Ag2ZnMnF7 (Imma)

The starting structure is that of Na2NiAlF7 (Imma), with Al replaced by Mn, Na replaced by Ag, and Ni replaced by Zn.

VASP relaxed the atoms and the lattice in PBE+U, with PBE PAW potentials (F, Mn_pv, Zn, Ag), a 520 eV cutoff, Gaussian smearing of 0.05 eV, U = 3.9 eV on Mn d and 4×4×4 k-points along the computed cell's own vectors. r2SCAN was run once at that geometry, with no U, from the same starting spins. The spins are collinear and spin–orbit coupling is left out, so no moment has an orbital part. An atom's moment is the part within a sphere round it, so the atoms' moments needn't add up to the cell's. In a test, such moments on V to Ni lay typically 0.2 to 0.4 μB from measured ordered moments. In a test, a search of spin orders like the one below ended with antiparallel spins for three in four known antiferromagnets, and with parallel ones for seven in eight ferromagnets.

Computing times, on virtual CPUs of a shared Intel Xeon server
Method | k-points | Work | Runs | Total CPU time
PBE+U (VASP) | 4×4×4 | 1 cell of 22 atoms, relaxed | 3 | 2.1 h
r2SCAN (VASP) | 4×4×4 | 1 cell of 22 atoms, fixed geometry | 1 | 2.3 h
A total includes any relaxation, mostly from another method's geometry, and further runs for band edges, spin states, other properties or references, whose cells and meshes can differ.

The PBE+U formation energy is against the pure elements, each relaxed by the same method but with no U on Mn. It includes the fitted corrections of Wang et al. (2021) that the Materials Project uses: −0.462 eV for each F and −1.668 eV for each Mn. In a test on known compounds, such values lay typically 0.05 eV per atom from measured enthalpies, and over 0.18 in one case of ten. It doesn't show whether the crystal is stable against other compounds.

The crystal is orthorhombic (Imma). Its 22-atom cell in fractional coordinates:
a, b, c = 7.585, 7.585, 7.585 Å; α, β, γ = 121.42°, 91.5°, 116.91°
F 0.5402 0.243 0.9271
F 0.1841 0.3869 0.4271
F 0.5935 0.8435 0.75
F 0.1373 0.7351 0.4022
F 0.5402 0.6131 0.2972
F 0.167 0.2649 0.9022
F 0.4065 0.1565 0.25
F 0.8627 0.2649 0.5978
F 0.833 0.7351 0.0978
F 0.4598 0.3869 0.7028
F 0.1841 0.757 0.7972
F 0.4598 0.757 0.0729
F 0.8159 0.6131 0.5729
F 0.8159 0.243 0.2028
Mn 0.5 0.5 0
Mn 0 0.5 0.5
Zn 0.5 0 0
Zn 0.5 0.5 0.5
Ag 0 0 0.5
Ag 0 0.5 0
Ag 0 0 0
Ag 0.5 0 0.5

Spin moments in μB, in the same order of atoms:
PBE+U: −0.01 −0.01 −0.01 0.04 −0.01 0.04 −0.01 0.04 0.04 −0.01 −0.01 −0.01 −0.01 −0.01 3.85 3.85 0.00 0.00 0.00 0.00 0.00 0.00
r2SCAN: 0.00 0.00 0.00 0.06 0.00 0.06 0.00 0.06 0.06 0.00 0.00 0.00 0.00 0.00 3.76 3.76 0.00 0.00 0.00 0.00 0.00 0.00

Property | Method and value
Net spin moment of the 22-atom cell | PBE+U gives 8.00 μB, r2SCAN gives 8.00 μB
Formation energy | PBE+U gives −2.174 eV/atom
Volume | PBE+U gives 14.17 Å³ per atom

In PBE+U the state given has parallel spins, and a gap at the computed k-points. Its spins started with sizes of 5 μB on Mn. The crystal was first relaxed from a start with parallel spins, and one other pattern of signs was then tried at that geometry. The first state is the one given. The other had antiparallel spins that cancel, and lay within 1 meV per atom of Mn of it, above or below. So small a difference leaves the true order open. The relaxation kept the symmetry of the atoms and their starting spins. Any distortions of under 0.02 Å were then averaged out.